Relaxed structures: LuBr3

In LuBr3, every Br atom was replaced by Cl or I. Each began in the structure of LuBr3, and the atoms and the lattice relaxed within its symmetry.

LuBr3 (P63/m), unstable to distortion according to a learned potential, relaxed in r2SCAN+D3(BJ) (VASP):
{"group": "P6_3/m", "cell": {"a": 8.959, "c": 3.701}, "sites": [["Br", "6h", 0.13, 0.715, 0.75], ["Lu", "2c", "1/3", "2/3", 0.25]]}

LuBr3 (P63/m), unstable to distortion according to a learned potential, relaxed in rev-vdW-DF2 (VASP):
{"group": "P6_3/m", "cell": {"a": 8.87, "c": 3.708}, "sites": [["Br", "6h", 0.1268, 0.7149, 0.75], ["Lu", "2c", "1/3", "2/3", 0.25]]}

LuBr3 (P63/m), unstable to distortion according to a learned potential, relaxed in HSE06+D3 (VASP):
{"group": "P6_3/m", "cell": {"a": 9.455, "c": 3.682}, "sites": [["Br", "6h", 0.1444, 0.7189, 0.75], ["Lu", "2c", "1/3", "2/3", 0.25]]}

LuCl3 (P63/m), relaxed in r2SCAN+D3(BJ) (VASP):
{"group": "P6_3/m", "cell": {"a": 7.802, "c": 3.666}, "sites": [["Cl", "6h", 0.1093, 0.706, 0.75], ["Lu", "2c", "1/3", "2/3", 0.25]]}

LuCl3 (P63/m), relaxed in rev-vdW-DF2 (VASP):
{"group": "P6_3/m", "cell": {"a": 7.612, "c": 3.728}, "sites": [["Cl", "6h", 0.1023, 0.7045, 0.75], ["Lu", "2c", "1/3", "2/3", 0.25]]}

LuCl3 (P63/m), relaxed in HSE06+D3 (VASP) (doubtful: it relaxed to a cell whose proportions differ from the given one's by over 8%):
{"group": "P6_3/m", "cell": {"a": 8.441, "c": 3.567}, "sites": [["Cl", "6h", 0.1304, 0.7116, 0.75], ["Lu", "2c", "1/3", "2/3", 0.25]]}

LuI3 (P63/m), relaxed in r2SCAN+D3(BJ) (VASP):
{"group": "P6_3/m", "cell": {"a": 10.035, "c": 3.94}, "sites": [["I", "6h", 0.1377, 0.7189, 0.75], ["Lu", "2c", "1/3", "2/3", 0.25]]}

LuI3 (P63/m), relaxed in rev-vdW-DF2 (VASP):
{"group": "P6_3/m", "cell": {"a": 9.846, "c": 3.942}, "sites": [["I", "6h", 0.1326, 0.7181, 0.75], ["Lu", "2c", "1/3", "2/3", 0.25]]}

LuCl3 (P63/m), held on the lattice of LuBr3, relaxed in r2SCAN+D3(BJ) (VASP):
{"group": "P6_3/m", "cell": {"a": 8.959, "c": 3.701}, "sites": [["Cl", "6h", 0.141, 0.7038, 0.75], ["Lu", "2c", "1/3", "2/3", 0.25]]}

LuCl3 (P63/m), held on the lattice of LuBr3, relaxed in rev-vdW-DF2 (VASP):
{"group": "P6_3/m", "cell": {"a": 8.866, "c": 3.708}, "sites": [["Cl", "6h", 0.1394, 0.7052, 0.75], ["Lu", "2c", "1/3", "2/3", 0.25]]}

LuCl3 (P63/m), held on the lattice of LuBr3, relaxed in HSE06+D3 (VASP):
{"group": "P6_3/m", "cell": {"a": 9.45, "c": 3.682}, "sites": [["Cl", "6h", 0.1542, 0.707, 0.75], ["Lu", "2c", "1/3", "2/3", 0.25]]}
